Relaxed structures: PbSnSSe

A uniaxial stress strained PbSnSSe along [110]. Positive strain is tensile. Indices refer to the conventional cell of the ordered crystal (P4/mmm). The atoms and the rest of the lattice relaxed, so that the only stress is the imposed one.

PbSnSSe (P4/mmm), unstable to distortion according to a learned potential, relaxed in LDA (VASP):
{"group": "P4/mmm", "cell": {"a": 4.157, "c": 5.894}, "sites": [["Pb", "1d", 0.5, 0.5, 0.5], ["S", "1b", 0, 0, 0.5], ["Se", "1c", 0.5, 0.5, 0], ["Sn", "1a", 0, 0, 0]]}

PbSnSSe (P4/mmm), -1% uniaxial strain along [110], relaxed in LDA (VASP):
{"group": "Cmmm", "cell": {"a": 5.819, "b": 5.883, "c": 5.899}, "sites": [["Pb", "2d", 0, 0, 0.5], ["S", "2c", 0, 0.5, 0.5], ["Se", "2a", 0, 0, 0], ["Sn", "2b", 0, 0.5, 0]]}

PbSnSSe (P4/mmm), +1% uniaxial strain along [110], relaxed in LDA (VASP):
{"group": "Cmmm", "cell": {"a": 5.874, "b": 5.937, "c": 5.888}, "sites": [["Pb", "2c", 0, 0.5, 0.5], ["S", "2d", 0, 0, 0.5], ["Se", "2b", 0, 0.5, 0], ["Sn", "2a", 0, 0, 0]]}

PbSnSSe (P4/mmm), +2% uniaxial strain along [110], relaxed in LDA (VASP):
{"group": "Cmmm", "cell": {"a": 5.869, "b": 5.996, "c": 5.883}, "sites": [["Pb", "2c", 0, 0.5, 0.5], ["S", "2d", 0, 0, 0.5], ["Se", "2b", 0, 0.5, 0], ["Sn", "2a", 0, 0, 0]]}

PbSnSSe (P4/mmm), +2% uniaxial strain along [110], other dimensions held, relaxed in LDA (VASP):
{"group": "Cmmm", "cell": {"a": 5.878, "b": 5.996, "c": 5.894}, "sites": [["Pb", "2c", 0, 0.5, 0.5], ["S", "2d", 0, 0, 0.5], ["Se", "2b", 0, 0.5, 0], ["Sn", "2a", 0, 0, 0]]}
